Relaxed structures: AsTeS2

In AsTeS2, one As atom in 8 (site 1 of 2) was replaced by Si, P or Ge. All runs used one cell of 32 atoms, in which the atoms and the lattice relaxed.

AsTeS2 (P1), relaxed in r2SCAN (VASP):
32
Lattice="9.0823 4.9735 -0.1165 -3.1963 6.4699 -8.79 1.4421 5.723 8.8328" pbc="T T T"
S 4.933 11.784 -7.116
Te 6.378 11.497 -5.221
Te 5.913 8.838 -4.762
Te 0.933 9.4 -4.693
S 4.446 9.015 -2.874
S 0.344 3.48 -2.827
S -0.533 9.576 -2.805
S 2.685 5.54 -1.481
S 6.788 11.075 -1.528
S 1.808 11.637 -1.459
As 5.845 9.058 -1.083
As 4.968 15.154 -1.062
As 1.743 3.523 -1.036
As 0.866 9.619 -1.014
As 4.479 5.587 -0.074
As 3.602 11.683 -0.052
As -0.501 6.148 -0.005
As -1.378 12.245 0.017
S 4.997 3.411 0.321
S 4.12 9.508 0.342
S 0.018 3.973 0.39
S -0.859 10.069 0.411
S 3.15 5.875 1.743
S 7.252 11.41 1.695
S 2.273 11.972 1.764
Te 4.595 5.589 3.638
Te 8.697 11.124 3.59
Te 3.718 11.685 3.659
Te 8.232 8.465 4.05
Te 3.253 9.027 4.118
S 6.766 8.641 5.937
S 9.107 10.702 7.283

Ge substituting for As (site 1 of 2) in AsTeS2 (P1), 1 in 8, relaxed in PBEsol (our DFT code):
32
Lattice="8.1302 5.1764 0.2147 -2.6678 5.8065 -7.967 1.5846 5.971 8.4918" pbc="T T T"
Te 1.908 5.804 -4.447
Te 5.345 8.546 -4.212
Te 0.867 8.92 -4.204
Te 5.819 11.343 -4.181
S 0.313 2.96 -2.316
S 4.14 8.516 -2.111
S -0.277 8.806 -2.082
S 2.6 5.373 -1.423
S 2.001 11.217 -1.195
S 6.356 10.954 -1.12
As 1.912 3.285 -0.707
As 1.372 9.078 -0.498
As 5.672 8.87 -0.44
As 5.224 14.716 -0.201
As 4.336 5.723 0.077
As -0.067 6.114 0.203
As 3.626 11.64 0.393
Ge -0.424 11.899 0.392
S 4.699 3.601 0.83
S 0.323 3.96 0.835
S 3.998 9.477 1.063
S -0.15 9.672 1.102
S 2.865 6.294 1.748
S 7.292 5.99 1.773
S 6.571 11.687 2.09
S 2.135 12.187 2.06
Te 4.096 5.863 3.773
Te 7.292 8.584 4.086
Te 3.078 9.012 4.069
Te 7.834 11.356 4.139
S 6.209 8.485 6.234
S 8.53 10.963 7.053
